Orthorhombic Cd2Hg2SeSTe2 from first principles

This crystal was derived from CdHgSTe (Pmm2; itself made from CdTe by substitution) by making a 1 + 1 superlattice of S and Se (100) planes ({100} on the underlying tetragonal axes).

How was it computed?
PBEsol: plane-wave DFT (VASP), gave the structure
PET-OMat-S: machine-learned potential, relaxed for itself

Computing times, on virtual CPUs of a shared server
Method | k-points | One run
PBEsol (VASP) | 6×4×3 | not given
MS2 (GPAW) | 6×4×3 | 3.1 min on 8 CPUs
PET-OMat-S | n/a | under 1 s on 1 CPU
One run is the wall time to compute the 8-atom cell from scratch, at fixed geometry with those k-points, plus any analysis of its bands, orbitals and charges, which differs between methods.

The formation energy's elemental references include the S8 molecule.

Where are the atoms?
data_Cd2Hg2SeSTe2
_symmetry_space_group_name_H-M 'Pmm2'
_symmetry_Int_Tables_number 25
_cell_length_a 4.427
_cell_length_b 8.868
_cell_length_c 6.215
_cell_angle_alpha 90
_cell_angle_beta 90
_cell_angle_gamma 90
loop_
_atom_site_label
_atom_site_fract_x
_atom_site_fract_y
_atom_site_fract_z
Se1 0.5 0 0.2484
S1 0.5 0.5 0.2452
Cd1 0 0 0.0128
Cd2 0 0.5 0.0343
Te1 0 0.2548 0.7513
Hg1 0.5 0.2583 0.4784

Hg has 1 S at 2.59, 1 Se at 2.70 and 2 Te at 2.79 Å.

What does the calculation predict?
Property | PBEsol | PET-OMat-S
Formation energy (eV/atom) | −0.297 | −0.330
Volume per atom (Å³) | 30.50 | 32.40
Bulk modulus (GPa) | n/a | 39

It has no band gap in PBEsol.

What is known of its stability?
At 0 K, PBEsol finds no imaginary vibration at the zone centre.